Relaxed structures: TiGeSi

In TiGeSi, every Ti atom was replaced by Mo, Ta or W. Each began in the structure of TiGeSi, and the atoms and the lattice relaxed within its symmetry.

TiGeSi (C2/c), relaxed in r2SCAN (our DFT code):
{"group": "C2/c", "cell": {"a": 4.901, "b": 8.438, "c": 4.962, "beta": 119.41}, "sites": [["Ge", "4e", 0, 0.2926, 0.75], ["Si", "4e", 0, 0.0366, 0.25], ["Ti", "4e", 0, 0.3763, 0.25]]}

TiGeSi (C2/c), relaxed in optB88-vdW (VASP):
{"group": "C2/c", "cell": {"a": 4.977, "b": 8.55, "c": 5.003, "beta": 119.58}, "sites": [["Ge", "4e", 0, 0.2952, 0.75], ["Si", "4e", 0, 0.0393, 0.25], ["Ti", "4e", 0, 0.3764, 0.25]]}

TiGeSi (C2/c), relaxed in r2SCAN+SOC (our DFT code):
{"group": "C2/c", "cell": {"a": 4.902, "b": 8.439, "c": 4.96, "beta": 119.4}, "sites": [["Ge", "4e", 0, 0.2926, 0.75], ["Si", "4e", 0, 0.0366, 0.25], ["Ti", "4e", 0, 0.3764, 0.25]]}

MoGeSi (C2/c), relaxed in r2SCAN (our DFT code):
{"group": "C2/c", "cell": {"a": 4.683, "b": 8.315, "c": 4.964, "beta": 117.96}, "sites": [["Ge", "4e", 0, 0.0402, 0.75], ["Mo", "4e", 0, 0.3726, 0.75], ["Si", "4e", 0, 0.2857, 0.25]]}

MoGeSi (C2/c), relaxed in PBEsol (our DFT code):
{"group": "C2/c", "cell": {"a": 4.67, "b": 8.187, "c": 4.987, "beta": 117.79}, "sites": [["Ge", "4e", 0, 0.0405, 0.75], ["Mo", "4e", 0, 0.3728, 0.75], ["Si", "4e", 0, 0.2877, 0.25]]}

MoGeSi (C2/c), relaxed in optB88-vdW (VASP):
{"group": "C2/c", "cell": {"a": 4.727, "b": 8.814, "c": 4.908, "beta": 118.32}, "sites": [["Ge", "4e", 0, 0.4586, 0.75], ["Mo", "4e", 0, 0.1284, 0.75], ["Si", "4e", 0, 0.2219, 0.25]]}

MoGeSi (C2/c), relaxed in r2SCAN+SOC (our DFT code):
{"group": "C2/c", "cell": {"a": 4.684, "b": 8.325, "c": 4.96, "beta": 118.0}, "sites": [["Ge", "4e", 0, 0.0402, 0.75], ["Mo", "4e", 0, 0.3726, 0.75], ["Si", "4e", 0, 0.2855, 0.25]]}

TaGeSi (C2/c), relaxed in r2SCAN (our DFT code):
{"group": "C2/c", "cell": {"a": 4.86, "b": 8.75, "c": 4.976, "beta": 119.08}, "sites": [["Ge", "4e", 0, 0.2785, 0.75], ["Si", "4e", 0, 0.0234, 0.25], ["Ta", "4e", 0, 0.379, 0.25]]}

TaGeSi (C2/c), relaxed in PBEsol (our DFT code):
{"group": "C2/c", "cell": {"a": 4.85, "b": 8.568, "c": 4.994, "beta": 118.87}, "sites": [["Ge", "4e", 0, 0.2814, 0.25], ["Si", "4e", 0, 0.0277, 0.75], ["Ta", "4e", 0, 0.3787, 0.75]]}

TaGeSi (C2/c), relaxed in optB88-vdW (VASP):
{"group": "C2/c", "cell": {"a": 4.919, "b": 8.875, "c": 5.023, "beta": 119.12}, "sites": [["Ge", "4e", 0, 0.2802, 0.75], ["Si", "4e", 0, 0.0242, 0.25], ["Ta", "4e", 0, 0.3798, 0.25]]}

TaGeSi (C2/c), relaxed in r2SCAN+SOC (our DFT code):
{"group": "C2/c", "cell": {"a": 4.857, "b": 8.76, "c": 4.973, "beta": 119.08}, "sites": [["Ge", "4e", 0, 0.2782, 0.75], ["Si", "4e", 0, 0.0231, 0.25], ["Ta", "4e", 0, 0.3791, 0.25]]}

WGeSi (C2/c), relaxed in PBEsol (our DFT code):
{"group": "C2/c", "cell": {"a": 4.66, "b": 8.083, "c": 5.069, "beta": 117.27}, "sites": [["Ge", "4e", 0, 0.0384, 0.75], ["Si", "4e", 0, 0.2892, 0.25], ["W", "4e", 0, 0.3719, 0.75]]}

WGeSi (C2/c), relaxed in optB88-vdW (VASP):
{"group": "C2/c", "cell": {"a": 4.732, "b": 8.368, "c": 5.074, "beta": 117.63}, "sites": [["Ge", "4e", 0, 0.0381, 0.75], ["Si", "4e", 0, 0.2858, 0.25], ["W", "4e", 0, 0.3714, 0.75]]}

WGeSi (C2/c), relaxed in r2SCAN+SOC (our DFT code):
{"group": "C2/c", "cell": {"a": 4.656, "b": 8.092, "c": 5.087, "beta": 117.08}, "sites": [["Ge", "4e", 0, 0.0384, 0.75], ["Si", "4e", 0, 0.2891, 0.25], ["W", "4e", 0, 0.3718, 0.75]]}

MoGeSi (C2/c), held on the lattice of TiGeSi, relaxed in r2SCAN (our DFT code):
{"group": "C2/c", "cell": {"a": 4.901, "b": 8.438, "c": 4.961, "beta": 119.39}, "sites": [["Ge", "4e", 0, 0.2909, 0.75], ["Mo", "4e", 0, 0.3772, 0.25], ["Si", "4e", 0, 0.0384, 0.25]]}

MoGeSi (C2/c), held on the lattice of TiGeSi, relaxed in PBEsol (our DFT code):
{"group": "C2/c", "cell": {"a": 4.872, "b": 8.362, "c": 4.947, "beta": 119.38}, "sites": [["Ge", "4e", 0, 0.2912, 0.75], ["Mo", "4e", 0, 0.3771, 0.25], ["Si", "4e", 0, 0.0392, 0.25]]}

MoGeSi (C2/c), held on the lattice of TiGeSi, relaxed in optB88-vdW (VASP):
{"group": "C2/c", "cell": {"a": 4.977, "b": 8.55, "c": 5.004, "beta": 119.59}, "sites": [["Ge", "4e", 0, 0.2925, 0.75], ["Mo", "4e", 0, 0.3773, 0.25], ["Si", "4e", 0, 0.0394, 0.25]]}

MoGeSi (C2/c), held on the lattice of TiGeSi, relaxed in r2SCAN+SOC (our DFT code):
{"group": "C2/c", "cell": {"a": 4.902, "b": 8.439, "c": 4.96, "beta": 119.41}, "sites": [["Ge", "4e", 0, 0.291, 0.75], ["Mo", "4e", 0, 0.3771, 0.25], ["Si", "4e", 0, 0.0383, 0.25]]}
